Relaxed structures: Hf2S2SeTe

Hydrostatic pressure was applied to Hf2S2SeTe. The atoms and the lattice relaxed at each pressure.

Hf2S2SeTe (Cm), relaxed in r2SCAN+D3(BJ) (VASP):
{"group": "Cm", "cell": {"a": 13.997, "b": 3.74, "c": 6.449, "beta": 115.2}, "sites": [["Hf", "2a", 0.4953, 0, 0.5044], ["Hf", "2a", 0.4956, 0.5, 0.9871], ["S", "2a", 0.1051, 0.5, 0.934], ["S", "2a", 0.3875, 0.5, 0.5578], ["Se", "2a", 0.374, 0, 0.0539], ["Te", "2a", 0.1425, 0, 0.4629]]}

Hf2S2SeTe (Cm), relaxed in rev-vdW-DF2 (VASP):
{"group": "Cm", "cell": {"a": 13.934, "b": 3.719, "c": 6.426, "beta": 115.36}, "sites": [["Hf", "2a", 0.4949, 0, 0.5041], ["Hf", "2a", 0.496, 0.5, 0.9872], ["S", "2a", 0.108, 0.5, 0.937], ["S", "2a", 0.3846, 0.5, 0.555], ["Se", "2a", 0.3708, 0, 0.0502], ["Te", "2a", 0.1456, 0, 0.4665]]}

Hf2S2SeTe (Cm), at 1 GPa, relaxed in r2SCAN+D3(BJ) (VASP):
{"group": "Cm", "cell": {"a": 13.744, "b": 3.72, "c": 6.415, "beta": 115.7}, "sites": [["Hf", "2a", 0.4952, 0, 0.5043], ["Hf", "2a", 0.4957, 0.5, 0.9872], ["S", "2a", 0.1082, 0.5, 0.9374], ["S", "2a", 0.3846, 0.5, 0.5546], ["Se", "2a", 0.3708, 0, 0.0503], ["Te", "2a", 0.1455, 0, 0.4663]]}

Hf2S2SeTe (Cm), at 2 GPa, relaxed in r2SCAN+D3(BJ) (VASP):
{"group": "Cm", "cell": {"a": 13.566, "b": 3.702, "c": 6.385, "beta": 116.04}, "sites": [["Hf", "2a", 0.0042, 0, 0.0127], ["Hf", "2a", 0.0049, 0.5, 0.4959], ["S", "2a", 0.1176, 0, 0.4479], ["S", "2a", 0.3893, 0, 0.06], ["Se", "2a", 0.1315, 0.5, 0.9524], ["Te", "2a", 0.3524, 0.5, 0.5312]]}

Hf2S2SeTe (Cm), at 2 GPa, relaxed in rev-vdW-DF2 (VASP):
{"group": "Cm", "cell": {"a": 13.543, "b": 3.673, "c": 6.356, "beta": 116.09}, "sites": [["Hf", "2a", 0.0039, 0, 0.0126], ["Hf", "2a", 0.0053, 0.5, 0.4961], ["S", "2a", 0.1206, 0, 0.4506], ["S", "2a", 0.3863, 0, 0.0571], ["Se", "2a", 0.1344, 0.5, 0.9558], ["Te", "2a", 0.3495, 0.5, 0.5278]]}

Hf2S2SeTe (Cm), at 4 GPa, relaxed in r2SCAN+D3(BJ) (VASP):
{"group": "Cm", "cell": {"a": 13.315, "b": 3.667, "c": 6.329, "beta": 116.5}, "sites": [["Hf", "2a", 0.0041, 0, 0.0125], ["Hf", "2a", 0.005, 0.5, 0.4961], ["S", "2a", 0.1211, 0, 0.4516], ["S", "2a", 0.3855, 0, 0.0559], ["Se", "2a", 0.1349, 0.5, 0.9564], ["Te", "2a", 0.3494, 0.5, 0.5275]]}

Hf2S2SeTe (Cm), at 4 GPa, relaxed in rev-vdW-DF2 (VASP):
{"group": "Cm", "cell": {"a": 13.316, "b": 3.634, "c": 6.296, "beta": 116.51}, "sites": [["Hf", "2a", 0.4946, 0, 0.5038], ["Hf", "2a", 0.4963, 0.5, 0.9874], ["S", "2a", 0.1175, 0.5, 0.9471], ["S", "2a", 0.376, 0.5, 0.5455], ["Se", "2a", 0.3622, 0, 0.0403], ["Te", "2a", 0.1534, 0, 0.4759]]}
